Orthorhombic Cs4Ag2SbBi from first principles

Cs4Ag2SbBi was built from K4Ag2SbBi (Amm2; itself made from K2AgBi by substitution) by replacing K by Cs.

Method
GPAW relaxed the cell in PBE, with GPAW's PBE PAW data sets, plane waves to 550 eV, Gaussian smearing of 0.02 eV. That geometry also served for the hybrid HSE06 (VASP). A copy was also relaxed with the machine-learned potential PET-MAD-S 1.6.

Computing times, on virtual CPUs of a shared server
Method | k-points | One run
PBE (GPAW) | 4×4×4 | 2.4 min on 4 CPUs
r2SCAN+rVV10 (VASP) | 4×4×4 | not given
HSE06 (VASP) | 2×2×2 | not given
PET-MAD-S 1.6 | n/a | under 1 s on 1 CPU
One run is the wall time to compute the 8-atom cell from scratch, at fixed geometry with those k-points, plus any analysis of its bands, orbitals and charges, which differs between methods.

Spin-orbit coupling is left out of the properties listed below, though the crystal holds Bi.

Properties
Property | Method and value
Band gap (eV) | PBE gives 0.93, HSE06 gives 1.46
Formation energy (eV/atom) | PBE gives −0.375, PET-MAD-S 1.6 gives −0.471
Volume per atom (Å³) | PBE gives 44.93, PET-MAD-S 1.6 gives 42.91
Bulk modulus (GPa) | PET-MAD-S 1.6 gives 15
Harmonic-mean electron mass (m_e) | PBE gives 0.214
Harmonic-mean hole mass (m_e) | PBE gives 1.44

In PBE the gap is direct.

Stability
At 0 K, PET-MAD-S 1.6 finds no imaginary vibration in a supercell of 64 atoms.

Structure
data_Cs4Ag2SbBi
_symmetry_space_group_name_H-M 'Amm2'
_symmetry_Int_Tables_number 38
_cell_length_a 7.063
_cell_length_b 11.841
_cell_length_c 8.595
_cell_angle_alpha 90
_cell_angle_beta 90
_cell_angle_gamma 90
loop_
_atom_site_label
_atom_site_fract_x
_atom_site_fract_y
_atom_site_fract_z
Cs1 0.5 0.3336 0.3371
Cs2 0 0.1701 0.1559
Ag1 0.2392 0 0.5032
Sb1 0 0 0.7507
Bi1 0.5 0 0.2569